Relaxed structures: NiAsSe

In NiAsSe, every Ni atom was replaced by Pd or Ir. Each began in the structure of NiAsSe, and the atoms and the lattice relaxed within its symmetry.

NiAsSe (P213), relaxed in PBEsol (VASP):
{"group": "P2_13", "cell": {"a": 5.781}, "sites": [["As", "4a", 0.1249, 0.1249, 0.1249], ["Ni", "4a", 0.0026, 0.9974, 0.4974], ["Se", "4a", 0.1233, 0.3767, 0.6233]]}

NiAsSe (P213), relaxed in LDA (Quantum ESPRESSO):
{"group": "P2_13", "cell": {"a": 5.738}, "sites": [["As", "4a", 0.1254, 0.1254, 0.1254], ["Ni", "4a", 0.002, 0.998, 0.498], ["Se", "4a", 0.1236, 0.3764, 0.6236]]}

PdAsSe (P213), relaxed in PBEsol (VASP):
{"group": "P2_13", "cell": {"a": 6.08}, "sites": [["As", "4a", 0.1182, 0.1182, 0.1182], ["Pd", "4a", 0.0058, 0.9942, 0.4942], ["Se", "4a", 0.1152, 0.3848, 0.6152]]}

PdAsSe (P213), relaxed in LDA (Quantum ESPRESSO):
{"group": "P2_13", "cell": {"a": 6.038}, "sites": [["As", "4a", 0.1186, 0.1186, 0.1186], ["Pd", "4a", 0.005, 0.995, 0.495], ["Se", "4a", 0.1154, 0.3846, 0.6154]]}

IrAsSe (P213), relaxed in PBEsol (VASP):
{"group": "P2_13", "cell": {"a": 5.944}, "sites": [["As", "4a", 0.1206, 0.1206, 0.1206], ["Ir", "4a", 0.0038, 0.9962, 0.4962], ["Se", "4a", 0.1178, 0.3822, 0.6178]]}

IrAsSe (P213), relaxed in LDA (Quantum ESPRESSO):
{"group": "P2_13", "cell": {"a": 5.911}, "sites": [["As", "4a", 0.1206, 0.1206, 0.1206], ["Ir", "4a", 0.0033, 0.9967, 0.4967], ["Se", "4a", 0.1179, 0.3821, 0.6179]]}

PdAsSe (P213), held on the lattice of NiAsSe, relaxed in PBEsol (VASP):
{"group": "P2_13", "cell": {"a": 5.781}, "sites": [["As", "4a", 0.1222, 0.1222, 0.1222], ["Pd", "4a", 0.0033, 0.9967, 0.4967], ["Se", "4a", 0.1171, 0.3829, 0.6171]]}

PdAsSe (P213), held on the lattice of NiAsSe, relaxed in LDA (Quantum ESPRESSO):
{"group": "P2_13", "cell": {"a": 5.734}, "sites": [["As", "4a", 0.1225, 0.1225, 0.1225], ["Pd", "4a", 0.0026, 0.9974, 0.4974], ["Se", "4a", 0.1172, 0.3828, 0.6172]]}
